Relaxed structures: Ga2PAs

One point defect at a time was put into Ga2PAs: P vacancy; As vacancy. The perfect cell has 28 atoms. Its lattice was held, and the atoms relaxed.

A neutral As vacancy in Ga2PAs (R3m), 28-atom cell, relaxed in PBEsol (VASP):
{"group": "R3", "cell": {"a": 10.376, "c": 19.223}, "sites": [["As", "9b", 0.0584, 0.806, 0.7927], ["As", "9b", 0.1453, 0.416, 0.1285], ["Ga", "3a", 0, 0, 0.5039], ["Ga", "3a", 0, 0, 0.9786], ["Ga", "9b", 0.0354, 0.8492, 0.1683], ["Ga", "9b", 0.0442, 0.8057, 0.6647], ["Ga", "9b", 0.1459, 0.4309, 0.0015], ["Ga", "9b", 0.1466, 0.4241, 0.4999], ["P", "3a", 0, 0, 0.6267], ["P", "9b", 0.0475, 0.8139, 0.2916], ["P", "9b", 0.1399, 0.425, 0.6249]]}

A neutral As vacancy in Ga2PAs (R3m), 28-atom cell, relaxed in PBE (GPAW):
{"group": "R3", "cell": {"a": 10.577, "c": 19.595}, "sites": [["As", "9b", 0.0616, 0.2498, 0.5384], ["As", "9b", 0.1397, 0.7246, 0.8739], ["Ga", "3a", 0, 0, 0.023], ["Ga", "3a", 0, 0, 0.4962], ["Ga", "9b", 0.0486, 0.2358, 0.6651], ["Ga", "9b", 0.0554, 0.2426, 0.1671], ["Ga", "9b", 0.1394, 0.7113, 0.0015], ["Ga", "9b", 0.18, 0.7029, 0.498], ["P", "3a", 0, 0, 0.3733], ["P", "9b", 0.0483, 0.2419, 0.0421], ["P", "9b", 0.147, 0.7146, 0.3746]]}
